Relaxed structures: Ge2Au2Te5

The Ge and Au atoms of Ge2Au2Te5 were arranged in different patterns on the sites that they share. All patterns used one cell of 18 atoms with 8 of these sites, and the atoms and the lattice relaxed.

Ge2Au2Te5 (P-3m1), P-3m1 order with 29% unlike pairs, relaxed in rVV10:
{"group": "P-3m1", "cell": {"a": 4.266, "c": 15.512}, "sites": [["Au", "2c", 0, 0, 0.3332], ["Ge", "2d", "1/3", "2/3", 0.1136], ["Te", "1a", 0, 0, 0], ["Te", "2d", "1/3", "2/3", 0.4315], ["Te", "2d", "1/3", "2/3", 0.775]]}

Ge2Au2Te5 (P3m1), relaxed in rVV10:
{"group": "P3m1", "cell": {"a": 4.24, "c": 15.664}, "sites": [["Au", "1b", "1/3", "2/3", 0.8899], ["Au", "1c", "2/3", "1/3", 0.3279], ["Ge", "1a", 0, 0, 0.1071], ["Ge", "1c", "2/3", "1/3", 0.6717], ["Te", "1a", 0, 0, 0.4222], ["Te", "1a", 0, 0, 0.7902], ["Te", "1b", "1/3", "2/3", 0.221], ["Te", "1b", "1/3", "2/3", 0.5707], ["Te", "1c", "2/3", "1/3", 0.9993]]}

Ge2Au2Te5 (P-3m1), P-3m1 order with 14% unlike pairs, relaxed in rVV10:
{"group": "P-3m1", "cell": {"a": 4.194, "c": 33.082}, "sites": [["Au", "2c", 0, 0, 0.4205], ["Au", "2d", "1/3", "2/3", 0.6844], ["Ge", "2c", 0, 0, 0.0899], ["Ge", "2d", "1/3", "2/3", 0.2068], ["Te", "2c", 0, 0, 0.2715], ["Te", "2d", "1/3", "2/3", 0.0453], ["Te", "2d", "1/3", "2/3", 0.3685], ["Te", "2d", "1/3", "2/3", 0.5342], ["Te", "2d", "1/3", "2/3", 0.8396]]}

Ge2Au2Te5 (P-3m1), P-3m1 order with 0% unlike pairs, relaxed in rVV10:
{"group": "P-3m1", "cell": {"a": 4.231, "c": 31.787}, "sites": [["Au", "2c", 0, 0, 0.1576], ["Au", "2d", "1/3", "2/3", 0.949], ["Ge", "2c", 0, 0, 0.328], ["Ge", "2d", "1/3", "2/3", 0.4428], ["Te", "1a", 0, 0, 0], ["Te", "1b", 0, 0, 0.5], ["Te", "2d", "1/3", "2/3", 0.1049], ["Te", "2d", "1/3", "2/3", 0.2788], ["Te", "2d", "1/3", "2/3", 0.6098], ["Te", "2d", "1/3", "2/3", 0.7972]]}
